Relaxed structures: PtNi3GeSi3

Biaxial strain was applied to PtNi3GeSi3 in the (001) plane. Positive strain is tensile. Indices refer to the conventional cell of the ordered crystal (Pm). The atoms and the rest of the lattice relaxed, so that the only stress is the imposed one.

PtNi3GeSi3 (Pm), relaxed in PBE (GPAW):
{"group": "Pm", "cell": {"a": 5.34, "b": 3.455, "c": 5.833, "beta": 90.32}, "sites": [["Ge", "1b", 0.8058, 0.5, 0.4311], ["Ni", "1a", 0.498, 0, 0.309], ["Ni", "1b", 0.0005, 0.5, 0.8056], ["Ni", "1b", 0.4854, 0.5, 0.6991], ["Pt", "1a", 0.0105, 0, 0.1797], ["Si", "1a", 0.1924, 0, 0.5941], ["Si", "1a", 0.6751, 0, 0.9074], ["Si", "1b", 0.3321, 0.5, 0.0741]]}

PtNi3GeSi3 (Pm), -0.8% biaxial strain in the (001) plane, relaxed in PBE (GPAW):
{"group": "Pm", "cell": {"a": 5.296, "b": 3.428, "c": 5.884, "beta": 90.28}, "sites": [["Ge", "1b", 0.8056, 0.5, 0.4329], ["Ni", "1a", 0.4983, 0, 0.308], ["Ni", "1b", 0.4853, 0.5, 0.6998], ["Ni", "1b", 0.9996, 0.5, 0.8056], ["Pt", "1a", 0.0101, 0, 0.1805], ["Si", "1a", 0.1927, 0, 0.5927], ["Si", "1a", 0.6758, 0, 0.9081], ["Si", "1b", 0.3325, 0.5, 0.0724]]}

PtNi3GeSi3 (Pm), +0.8% biaxial strain in the (001) plane, relaxed in PBE (GPAW):
{"group": "Pm", "cell": {"a": 5.382, "b": 3.483, "c": 5.783, "beta": 90.36}, "sites": [["Ge", "1b", 0.8059, 0.5, 0.4291], ["Ni", "1a", 0.4977, 0, 0.3099], ["Ni", "1b", 0.0015, 0.5, 0.8055], ["Ni", "1b", 0.4856, 0.5, 0.6985], ["Pt", "1a", 0.0109, 0, 0.1789], ["Si", "1a", 0.1923, 0, 0.5956], ["Si", "1a", 0.6744, 0, 0.9066], ["Si", "1b", 0.3317, 0.5, 0.0759]]}

PtNi3GeSi3 (Pm), +1.6% biaxial strain in the (001) plane, relaxed in PBE (GPAW):
{"group": "Pm", "cell": {"a": 5.424, "b": 3.51, "c": 5.734, "beta": 90.4}, "sites": [["Ge", "1b", 0.806, 0.5, 0.4272], ["Ni", "1a", 0.4973, 0, 0.3108], ["Ni", "1b", 0.0027, 0.5, 0.8052], ["Ni", "1b", 0.4859, 0.5, 0.6979], ["Pt", "1a", 0.0111, 0, 0.178], ["Si", "1a", 0.1921, 0, 0.5971], ["Si", "1a", 0.6735, 0, 0.9059], ["Si", "1b", 0.3313, 0.5, 0.0778]]}

PtNi3GeSi3 (Pm), +1.6% biaxial strain in the (001) plane, other dimensions held, relaxed in PBE (GPAW):
{"group": "Pm", "cell": {"a": 5.424, "b": 3.51, "c": 5.833, "beta": 90.32}, "sites": [["Ge", "1b", 0.8051, 0.5, 0.429], ["Ni", "1a", 0.4963, 0, 0.3084], ["Ni", "1b", 0.0032, 0.5, 0.8043], ["Ni", "1b", 0.4871, 0.5, 0.7004], ["Pt", "1a", 0.0098, 0, 0.1794], ["Si", "1a", 0.1937, 0, 0.595], ["Si", "1a", 0.6754, 0, 0.9077], ["Si", "1b", 0.3293, 0.5, 0.0758]]}
